Crystal record: Be2MnV2O6 (Pnnm)

The starting structure is that of Mn3B2O6 (Pnnm), with the Mn on one of its sites replaced by V, and B replaced by Be.

VASP relaxed the atoms and the lattice in PBE+U, with PBE PAW potentials (Be, O, V_pv, Mn_pv), a 520 eV cutoff, Gaussian smearing of 0.05 eV, U = 3.25 eV on V d, U = 3.9 eV on Mn d and 5×4×3 k-points along the computed cell's own vectors. r2SCAN was run once at that geometry, with no U, from the same starting spins. The spins are collinear and spin–orbit coupling is left out, so no moment has an orbital part. An atom's moment is the part within a sphere round it, so the atoms' moments needn't add up to the cell's. In a test, such moments on V to Ni lay typically 0.2 to 0.4 μB from measured ordered moments. In a test, a search of spin orders like the one below ended with antiparallel spins for three in four known antiferromagnets, and with parallel ones for seven in eight ferromagnets.

Computing times, on virtual CPUs of a shared server
Method | k-points | Work | Runs | Total CPU time
PBE+U (VASP) | 5×4×3 | 1 cell of 22 atoms, relaxed | 6 | 1.8 h
r2SCAN (VASP) | 5×4×3 | 1 cell of 22 atoms, fixed geometry | 1 | 29 min
A total includes any relaxation, mostly from another method's geometry, and further runs for band edges, spin states, other properties or references, whose cells and meshes can differ.

The PBE+U formation energy is against the pure elements, each relaxed by the same method but with no U on V or Mn. It includes the fitted corrections of Wang et al. (2021) that the Materials Project uses: −0.687 eV for each O, −1.700 eV for each V and −1.668 eV for each Mn. In a test on known compounds, such values lay typically 0.05 eV per atom from measured enthalpies, and over 0.18 in one case of ten. It doesn't show whether the crystal is stable against other compounds.

The crystal is orthorhombic, Pnnm (No. 58), with a = 4.686 Å, b = 5.416 Å, c = 8.633 Å. These and the sites are of the conventional cell, and the computed one has 22 atoms.

Element | Site | Position | Spin moment in PBE+U (μB) | Spin moment in r2SCAN (μB)
Be | 4g | 0.0879, 0.6841, 0 | 0.01 | 0.01
O | 4g | 0.2459, 0.3812, 0 | 0.01 | 0.03
O | 8h | 0.2705, 0.3004, 0.3453 | 0.00 | 0.00
V | 4e | 0, 0, 0.3098 | 1.96 | 1.99
Mn | 2d | 1/2, 0, 0 | 4.59 | 4.44

Property | Method and value
Net spin moment of the 22-atom cell | PBE+U gives 18.00 μB, r2SCAN gives 18.00 μB
Formation energy | PBE+U gives −2.591 eV/atom
Volume | PBE+U gives 9.96 Å³ per atom

In PBE+U the state given has parallel spins, and a gap at the computed k-points. Its spins started with sizes of 3 μB on V and 5 μB on Mn. The crystal was first relaxed from a start with parallel spins, and two other patterns of signs were then tried at that geometry. The first state is the one given. The nearest other had antiparallel spins that don't cancel, with a net moment of 2.00 μB for this cell, and lay within 1 meV per atom of Mn or V of it, above or below. So small a difference leaves the true order open. The relaxation kept the symmetry of the atoms and their starting spins. Any distortions of under 0.02 Å were then averaged out.